KRuF6 (Fm-3m)

This crystal was derived from NaRuF6 (Fm-3m) by replacing Na by K.

Our DFT code relaxed the cell in HSE06, with our DFT code's soft PAW datasets, plane waves to 420 eV, Gaussian smearing of 0.02 eV. That geometry also served for PBEsol+SOC (VASP). A copy was also relaxed with r2SCAN (our DFT code).

Computing times, on virtual CPUs of a shared AMD EPYC server
Method | k-points | One run
HSE06 (our DFT code) | 5×5×5 | 85 s on 4 CPUs
r2SCAN (our DFT code) | 5×5×5 | 32 s on 1 CPU
PBEsol+SOC (VASP) | 5×5×5 | not given
r2SCAN+D3(BJ)-ATM (our DFT code) | 5×5×5 | 26 s on 1 CPU
OFR2 (VASP) | 5×5×5 | not given
HSE03 (our DFT code) | 3×3×3 | 55 s on 1 CPU
One run is the wall time to compute the 8-atom cell from scratch, at fixed geometry with those k-points, plus any analysis of its bands, orbitals and charges, which differs between methods. Semilocal runs correct the energies, forces and stresses of HSE03 (our DFT code) for a coarse k-mesh, and a single run's time leaves them out.

Bulk KRuF6 was computed with parallel spins. At its relaxed geometry under PBEsol, the lower of two antiparallel starts ends within 15 meV per magnetic atom, so the true order is left open.

The crystal is cubic (Fm-3m). Its primitive cell in extended XYZ format, in Å:
8
Lattice="0 4.5249 4.5249 4.5249 0 4.5249 4.5249 4.5249 0" pbc="T T T"
F 2.672 4.525 4.525
F 6.378 4.525 4.525
F 4.525 2.672 4.525
F 4.525 6.378 4.525
F 4.525 4.525 2.672
F 4.525 4.525 6.378
K 0 0 0
Ru 4.525 4.525 4.525

K has 6 F at 2.67 Å; Ru has 6 F at 1.85 Å.

Property | Method and value
Band gap (eV) | HSE06 gives 3.89, r2SCAN gives 2.23, PBEsol+SOC gives 1.20
Formation energy (eV/atom) | HSE06 gives −2.272, r2SCAN gives −2.356
Spin moment per atom (μB) | HSE06 gives 0.38, r2SCAN gives 0.38, PBEsol+SOC gives 0.37
Volume per atom (Å³) | HSE06 gives 23.16, r2SCAN gives 22.79

PBEsol+DMFT in the program w2dynamics has no result, as its self-consistent loop didn't settle.

A sample of this composition has been made, with a cell that fits R-3 (quoted by Mazej et al., 2007).

At 0 K, HSE06 finds no imaginary vibration at the zone centre, though PBEsol in our DFT code finds a vibration that is very soft or unstable.